HfNbN (P3m1)

This crystal was derived from HfMoN (P3m1; itself made from Ta2N by substitution) by replacing Mo by Nb.

How was it computed?
We optimised the atoms and lattice with plane-wave PBEsol, keeping the symmetry. For comparison we relaxed it with the machine-learned potential MACE-MPA-0.

Computing times, on virtual CPUs of a shared Intel Xeon (Granite Rapids) server
Method | k-points | One run
PBEsol | 14×14×8 | 66 s on 1 CPU
r2SCAN | 14×14×8 | 78 s on 1 CPU
MACE-MPA-0 | n/a | under 1 s on 1 CPU
One run is the wall time to compute the 3-atom cell from scratch, at fixed geometry with those k-points, plus any analysis of its bands, orbitals and charges, which differs between methods.

The plasma energy is the unscreened one, from the bands' slopes on the Fermi surface, which was sampled on a fine grid of its own, and not on the k-mesh. It is not the plasmon's energy, which is shifted by transitions between bands. Among metals that have been measured, Drude fits to optical data mostly come within 10% of such values for simple and noble metals. They are up to about 40% lower for transition metals and their compounds, and lower still for strongly correlated ones. The mean over directions is a root mean square. Spin-orbit coupling can matter with Hf: in tests on metals with 5d elements, it lowered the plasma energy by 5% typically and 17% at most. The resistivity is only the part that phonons cause in a perfect, ordered crystal, by the Boltzmann equation with harmonic phonons and no thermal expansion. In tests, half of 39 compounds measured 1.2 to 2 times PBEsol's, in part from their defects. A third measured more, carbides often several times as much, and a few somewhat less. Spin-orbit coupling is left out, and can matter with Hf: in tests with Ta, W, Re, Ir and Pt, leaving it out put the resistivity 4 to 36% low. The mean over directions is the inverse of the mean conductivity, and is near a polycrystal's value.

Where are the atoms?
data_HfNbN
_symmetry_space_group_name_H-M 'P3m1'
_symmetry_Int_Tables_number 156
_cell_length_a 3.143
_cell_length_b 3.143
_cell_length_c 4.986
_cell_angle_alpha 90
_cell_angle_beta 90
_cell_angle_gamma 120
loop_
_atom_site_label
_atom_site_fract_x
_atom_site_fract_y
_atom_site_fract_z
N1 0 0 0.9975
Nb1 0.6667 0.3333 0.7512
Hf1 0.3333 0.6667 0.2513

What is known of its stability?
At 0 K, PBEsol finds no imaginary vibration in a supercell of 81 atoms.

What does the calculation predict?
Property | Method and value
Formation energy (eV/atom) | PBEsol gives −1.183, MACE-MPA-0 gives −1.117
Volume per atom (Å³) | PBEsol gives 14.21, MACE-MPA-0 gives 14.46
Resistivity from phonons at 300 K (mean over directions), in μΩ cm | PBEsol gives 33.6
Drude plasma energy (mean over directions), in eV | PBEsol gives 2.61

It has no band gap in PBEsol, and the states at the Fermi level are mainly Nb d and Hf d.